Computed properties of Zr3NiSi4 (Pm)

Zr3NiSi4 was built from Ti3NiSi4 (Pm; itself made from TiSi by substitution) by replacing Ti by Zr.

Method
Structure relaxed by PBEsol in the program VASP. Relaxed separately: the machine-learned potential MACE-MPA-0.

Computing times, on virtual CPUs of a shared server
Method | k-points | One run
PBEsol (VASP) | 8×9×6 | 3 min on 4 CPUs
MACE-MPA-0 | n/a | under 1 s on 1 CPU
One run is the wall time to compute the 8-atom cell from scratch, at fixed geometry with those k-points, plus any analysis of its bands, orbitals and charges, which differs between methods.

The density of states is a broadened average over interpolated bands, and can be 20% or more from the value at the Fermi level itself. The properties listed below are for a state with no moment on Ni.

Structure
data_Zr3NiSi4
_symmetry_space_group_name_H-M 'Pm'
_symmetry_Int_Tables_number 6
_cell_length_a 5.126
_cell_length_b 3.792
_cell_length_c 6.797
_cell_angle_alpha 90
_cell_angle_beta 100.3
_cell_angle_gamma 90
loop_
_atom_site_label
_atom_site_fract_x
_atom_site_fract_y
_atom_site_fract_z
Si1 0.789 0.5 0.4548
Si2 0.082 0 0.5267
Si3 0.4217 0 0.0665
Si4 0.7123 0.5 0.025
Zr1 0.2765 0.5 0.3141
Zr2 0.6118 0 0.7056
Zr3 0.1466 0.5 0.8226
Ni1 0.96 0 0.0846

Properties
Method | Formation energy (eV/atom) | Volume per atom (Å³) | Bulk modulus (GPa) | Density of states at E_F (states/eV per atom)
PBEsol | −0.711 | 16.25 | n/a | 0.53
MACE-MPA-0 | −0.661 | 16.44 | 125 | n/a

It has no band gap in PBEsol, and the states at the Fermi level are mainly Zr d and Ni d.

Stability
At 0 K, MACE-MPA-0 finds no imaginary vibration in a supercell of 64 atoms.